Relaxed structures: Zr2Mo2C3

In Zr2Mo2C3, every Zr atom was replaced by Ti or Hf. Each began in the structure of Zr2Mo2C3, and the atoms and the lattice relaxed within its symmetry.

Zr2Mo2C3 (R-3m), unstable to distortion according to a learned potential, relaxed in r2SCAN:
{"group": "R-3m", "cell": {"a": 3.181, "c": 31.171}, "sites": [["C", "3a", 0, 0, 0], ["C", "6c", 0, 0, 0.2541], ["Mo", "6c", 0, 0, 0.3754], ["Zr", "6c", 0, 0, 0.1201]]}

Zr2Mo2C3 (R-3m), unstable to distortion according to a learned potential, relaxed in PBEsol:
{"group": "R-3m", "cell": {"a": 3.153, "c": 30.953}, "sites": [["C", "3a", 0, 0, 0], ["C", "6c", 0, 0, 0.254], ["Mo", "6c", 0, 0, 0.3753], ["Zr", "6c", 0, 0, 0.1203]]}

Zr2Mo2C3 (R-3m), unstable to distortion according to a learned potential, relaxed in r2SCAN+rVV10:
{"group": "R-3m", "cell": {"a": 3.175, "c": 31.091}, "sites": [["C", "3a", 0, 0, 0], ["C", "6c", 0, 0, 0.254], ["Mo", "6c", 0, 0, 0.3754], ["Zr", "6c", 0, 0, 0.1204]]}

Ti2Mo2C3 (R-3m), relaxed in PBEsol:
{"group": "R-3m", "cell": {"a": 3.046, "c": 29.307}, "sites": [["C", "3a", 0, 0, 0], ["C", "6c", 0, 0, 0.2459], ["Mo", "6c", 0, 0, 0.3786], ["Ti", "6c", 0, 0, 0.1236]]}

Hf2Mo2C3 (R-3m), unstable to distortion according to a learned potential, relaxed in PBEsol:
{"group": "R-3m", "cell": {"a": 3.135, "c": 30.614}, "sites": [["C", "3a", 0, 0, 0], ["C", "6c", 0, 0, 0.2524], ["Hf", "6c", 0, 0, 0.1215], ["Mo", "6c", 0, 0, 0.3759]]}

Hf2Mo2C3 (R-3m), unstable to distortion according to a learned potential, relaxed in r2SCAN+rVV10:
{"group": "R-3m", "cell": {"a": 3.153, "c": 30.708}, "sites": [["C", "3a", 0, 0, 0], ["C", "6c", 0, 0, 0.2523], ["Hf", "6c", 0, 0, 0.1216], ["Mo", "6c", 0, 0, 0.3762]]}

Ti2Mo2C3 (R-3m), held on the lattice of Zr2Mo2C3, relaxed in r2SCAN:
{"group": "R-3m", "cell": {"a": 3.181, "c": 31.182}, "sites": [["C", "3a", 0, 0, 0], ["C", "6c", 0, 0, 0.2498], ["Mo", "6c", 0, 0, 0.3767], ["Ti", "6c", 0, 0, 0.1172]]}

Ti2Mo2C3 (R-3m), held on the lattice of Zr2Mo2C3, relaxed in PBEsol:
{"group": "R-3m", "cell": {"a": 3.153, "c": 30.953}, "sites": [["C", "3a", 0, 0, 0], ["C", "6c", 0, 0, 0.2498], ["Mo", "6c", 0, 0, 0.3767], ["Ti", "6c", 0, 0, 0.1176]]}
